Relaxed structures: Mn3Pt

Films of Mn3Pt with (311) faces were cut to different thicknesses. Each has the bulk's composition, and bare surfaces. The in-plane lattice was held at the bulk's, and all atoms relaxed.

The (311) surface of Mn3Pt (Pm-3m), 4.3 Å film, spin-polarized, relaxed in PBEsol (doubtful):
16
Lattice="5.0801 0 0 -2.54 8.4243 0 0 0 16.2492" pbc="T T F"
Mn 1.264 1.673 6.383
Mn 3.816 1.673 6.383
Pt 0 6.353 6.489
Mn 2.54 6.202 6.611
Mn 0 3.917 7.212
Pt 2.54 3.646 7.448
Mn -1.276 8.2 7.586
Mn 1.276 8.2 7.586
Mn -1.276 5.585 8.663
Mn 1.276 5.585 8.663
Pt 0 1.715 8.801
Mn 2.54 1.444 9.038
Mn 2.54 7.583 9.638
Pt 0 7.432 9.76
Mn 1.276 3.688 9.866
Mn 3.804 3.688 9.866

The (311) surface of Mn3Pt (Pm-3m), 4.3 Å film, spin-polarized, relaxed in r2SCAN (doubtful):
16
Lattice="5.5592 0 0 -2.7796 9.2188 0 0 0 16.2492" pbc="T T F"
Mn 2.78 6.421 6.249
Pt 0 6.823 6.498
Mn 1.432 2.272 6.562
Mn 4.127 2.272 6.562
Mn 0 4.407 7.312
Mn -1.387 8.778 7.48
Mn 1.387 8.778 7.48
Pt 2.78 4.28 7.646
Pt 0 1.587 8.603
Mn -1.387 6.307 8.769
Mn 1.387 6.307 8.769
Mn 2.78 1.459 8.938
Mn 1.348 3.595 9.687
Mn 4.212 3.595 9.687
Pt 0 8.262 9.751
Mn 2.78 8.665 10.001

The (311) surface of Mn3Pt (Pm-3m), 5.4 Å film, spin-polarized, relaxed in PBEsol (doubtful):
20
Lattice="5.0801 0 0 -2.54 8.4243 0 0 0 17.3323" pbc="T T F"
Mn 2.54 6.177 6.295
Mn 1.27 1.718 6.378
Mn 3.81 1.718 6.378
Pt 0 6.167 6.484
Pt 2.54 3.813 7.385
Mn 0 3.812 7.453
Mn -1.276 8.022 7.565
Mn 1.276 8.022 7.565
Pt 0 1.532 8.666
Mn 2.54 1.532 8.666
Mn -1.27 5.744 8.666
Mn 1.27 5.744 8.666
Mn 1.264 3.466 9.767
Mn 3.816 3.466 9.767
Pt 0 7.675 9.947
Mn 2.54 7.676 9.879
Pt 2.54 5.32 10.849
Mn 1.27 1.345 10.954
Mn 3.81 1.345 10.954
Mn 0 5.311 11.038

The (311) surface of Mn3Pt (Pm-3m), 5.4 Å film, spin-polarized, relaxed in r2SCAN (doubtful):
20
Lattice="5.5592 0 0 -2.7796 9.2188 0 0 0 17.3323" pbc="T T F"
Mn 2.78 6.471 6.218
Mn 1.384 2.22 6.414
Mn 4.175 2.22 6.414
Pt 0 6.867 6.511
Mn 0 4.355 7.232
Pt 2.78 4.196 7.483
Mn -1.401 8.821 7.576
Mn 1.401 8.821 7.576
Pt 0 1.676 8.666
Mn 2.78 1.676 8.666
Mn -1.39 6.286 8.666
Mn 1.39 6.286 8.666
Mn 1.379 3.75 9.757
Mn 4.181 3.75 9.757
Pt 0 8.375 9.85
Mn 2.78 8.216 10.101
Pt 2.78 5.705 10.821
Mn 1.384 1.132 10.918
Mn 4.175 1.132 10.918
Mn 0 6.101 11.114

The (311) surface of Mn3Pt (Pm-3m), 6.5 Å film, spin-polarized, relaxed in PBEsol (doubtful):
24
Lattice="5.0801 0 0 -2.54 8.4243 0 0 0 18.4154" pbc="T T F"
Mn 1.274 1.701 6.299
Mn 3.806 1.701 6.299
Mn 2.54 6.166 6.272
Pt 0 6.196 6.431
Mn 0 3.827 7.302
Pt 2.54 3.745 7.39
Mn -1.278 8.017 7.568
Mn 1.278 8.017 7.568
Pt 0 1.582 8.603
Mn -1.3 5.711 8.616
Mn 1.3 5.711 8.616
Mn 2.54 1.497 8.7
Mn 2.54 7.693 9.716
Mn 1.3 3.479 9.799
Mn 3.78 3.479 9.799
Pt 0 7.608 9.812
Mn 1.278 1.173 10.847
Mn 3.802 1.173 10.847
Pt 2.54 5.445 11.025
Mn 0 5.363 11.114
Pt 0 2.994 11.985
Mn 2.54 3.024 12.143
Mn -1.274 7.489 12.116
Mn 1.274 7.489 12.116

The (311) surface of Mn3Pt (Pm-3m), 6.5 Å film, spin-polarized, relaxed in r2SCAN (doubtful):
24
Lattice="5.5592 0 0 -2.7796 9.2188 0 0 0 18.4154" pbc="T T F"
Mn 2.78 6.451 6.215
Mn 1.423 2.215 6.373
Mn 4.136 2.215 6.373
Pt 0 6.791 6.482
Mn 0 4.354 7.301
Mn -1.373 8.783 7.421
Mn 1.373 8.783 7.421
Pt 2.78 4.195 7.462
Pt 0 1.638 8.508
Mn 2.78 1.578 8.633
Mn -1.394 6.325 8.708
Mn 1.394 6.325 8.708
Mn 1.394 3.731 9.708
Mn 4.165 3.731 9.708
Mn 2.78 8.479 9.782
Pt 0 8.419 9.907
Mn 1.373 1.274 10.994
Mn 4.187 1.274 10.994
Pt 2.78 5.862 10.953
Mn 0 5.703 11.115
Pt 0 3.266 11.933
Mn -1.423 7.842 12.042
Mn 1.423 7.842 12.042
Mn 2.78 3.606 12.201
